Monoclinic SrMn3O6 from first principles

The starting structure is that of BaMn3O6 (C2/m), with Ba replaced by Sr.

Method
VASP relaxed the atoms and the lattice in PBE+U, with PBE PAW potentials (O, Mn_pv, Sr_sv), a 520 eV cutoff, Gaussian smearing of 0.05 eV, U = 3.9 eV on Mn d and 6×4×6 k-points along the computed cell's own vectors. r2SCAN was run once at that geometry, with no U, from the same starting spins. The spins are collinear and spin–orbit coupling is left out, so no moment has an orbital part. An atom's moment is the part within a sphere round it, so the atoms' moments needn't add up to the cell's. In a test, such moments on V to Ni lay typically 0.2 to 0.4 μB from measured ordered moments. In a test, a search of spin orders like the one below ended with antiparallel spins for three in four known antiferromagnets, and with parallel ones for seven in eight ferromagnets.

Computing times, on virtual CPUs of a shared server
Method | k-points | Work | Runs | Total CPU time
PBE+U (VASP) | 6×4×6 | 1 cell of 20 atoms, relaxed | 6 | 6.5 h
r2SCAN (VASP) | 6×4×6 | 1 cell of 20 atoms, fixed geometry | 1 | 87 min
A total includes any relaxation, mostly from another method's geometry, and further runs for band edges, spin states, other properties or references, whose cells and meshes can differ.

In a metal, r2SCAN tends to overstate moments. The PBE+U formation energy is against the pure elements, each relaxed by the same method but with no U on Mn. It includes the fitted corrections of Wang et al. (2021) that the Materials Project uses: −0.687 eV for each O and −1.668 eV for each Mn. In a test on known compounds, such values lay typically 0.05 eV per atom from measured enthalpies, and over 0.18 in one case of ten. It doesn't show whether the crystal is stable against other compounds.

Results
Property | Method and value
Net spin moment of the 20-atom cell | PBE+U gives 22.00 μB, r2SCAN gives 21.99 μB
Formation energy | PBE+U gives −2.207 eV/atom
Volume | PBE+U gives 11.86 Å³ per atom

In PBE+U the state given has parallel spins, and no gap or one of under 0.1 eV. Its spins started with sizes of 5 μB on Mn. The crystal was first relaxed from a start with parallel spins, and two other patterns of signs were then tried at that geometry. The first state is the one given. The nearest other had antiparallel spins that don't cancel, with a net moment of 7.52 μB for this cell, and lay 15 meV per atom of Mn above it. An order that wasn't tried may lie lower. The relaxation kept the symmetry of the atoms and their starting spins. Any distortions of under 0.02 Å were then averaged out.

Structure
The crystal is monoclinic, C2/m (No. 12), with a = 21.002 Å, b = 3.997 Å, c = 5.712 Å, β = 98.4°. These and the sites are of the conventional cell, and the computed one has 20 atoms.

Element | Site | Position | Spin moment in PBE+U (μB) | Spin moment in r2SCAN (μB)
O | 2b | 0, 1/2, 0 | −0.12 | −0.02
O | 2d | 0, 1/2, 1/2 | −0.10 | −0.01
O | 4i | 0.3578, 0, 0.4359 | −0.05 | 0.04
O | 4i | 0.6405, 0, 0.0557 | −0.06 | 0.03
O | 4i | 0.0606, 0, 0.7739 | −0.10 | −0.01
O | 4i | 0.2262, 0, 0.3597 | −0.12 | −0.03
O | 4i | 0.7700, 0, 0.1355 | −0.13 | −0.03
Mn | 4i | 0.4359, 0, 0.2167 | 3.80 | 3.58
Mn | 4i | 0.2950, 0, 0.1524 | 3.70 | 3.48
Mn | 4i | 0.2961, 0, 0.6530 | 3.82 | 3.63
Sr | 4i | 0.0611, 0, 0.2867 | 0.01 | 0.00